Relaxed structures: NaLaTi2O6

Hydrostatic pressure was applied to NaLaTi2O6. The atoms and the lattice relaxed at each pressure.

NaLaTi2O6 (Fm-3m), unstable to distortion according to a learned potential, relaxed in PBEsol (Quantum ESPRESSO):
{"group": "Fm-3m", "cell": {"a": 7.719}, "sites": [["La", "4a", 0, 0, 0], ["Na", "4b", 0, 0, 0.5], ["O", "24d", 0, 0.25, 0.25], ["Ti", "8c", 0.25, 0.25, 0.25]]}

NaLaTi2O6 (Fm-3m), at 1.5 GPa, relaxed in r2SCAN (VASP):
{"group": "Fm-3m", "cell": {"a": 7.73}, "sites": [["La", "4a", 0, 0, 0], ["Na", "4b", 0, 0, 0.5], ["O", "24d", 0, 0.25, 0.25], ["Ti", "8c", 0.25, 0.25, 0.25]]}

NaLaTi2O6 (Fm-3m), at 1.5 GPa, relaxed in PBEsol (Quantum ESPRESSO):
{"group": "Fm-3m", "cell": {"a": 7.7}, "sites": [["La", "4a", 0, 0, 0], ["Na", "4b", 0, 0, 0.5], ["O", "24d", 0, 0.25, 0.25], ["Ti", "8c", 0.25, 0.25, 0.25]]}

NaLaTi2O6 (Fm-3m), at 3 GPa, relaxed in r2SCAN (VASP):
{"group": "Fm-3m", "cell": {"a": 7.712}, "sites": [["La", "4a", 0, 0, 0], ["Na", "4b", 0, 0, 0.5], ["O", "24d", 0, 0.25, 0.25], ["Ti", "8c", 0.25, 0.25, 0.25]]}

NaLaTi2O6 (Fm-3m), at 3 GPa, relaxed in PBEsol (Quantum ESPRESSO):
{"group": "Fm-3m", "cell": {"a": 7.682}, "sites": [["La", "4a", 0, 0, 0], ["Na", "4b", 0, 0, 0.5], ["O", "24d", 0, 0.25, 0.25], ["Ti", "8c", 0.25, 0.25, 0.25]]}

NaLaTi2O6 (Fm-3m), at 6 GPa, relaxed in r2SCAN (VASP):
{"group": "Fm-3m", "cell": {"a": 7.676}, "sites": [["La", "4a", 0, 0, 0], ["Na", "4b", 0, 0, 0.5], ["O", "24d", 0, 0.25, 0.25], ["Ti", "8c", 0.25, 0.25, 0.25]]}

NaLaTi2O6 (Fm-3m), at 6 GPa, relaxed in PBEsol (Quantum ESPRESSO):
{"group": "Fm-3m", "cell": {"a": 7.646}, "sites": [["La", "4a", 0, 0, 0], ["Na", "4b", 0, 0, 0.5], ["O", "24d", 0, 0.25, 0.25], ["Ti", "8c", 0.25, 0.25, 0.25]]}
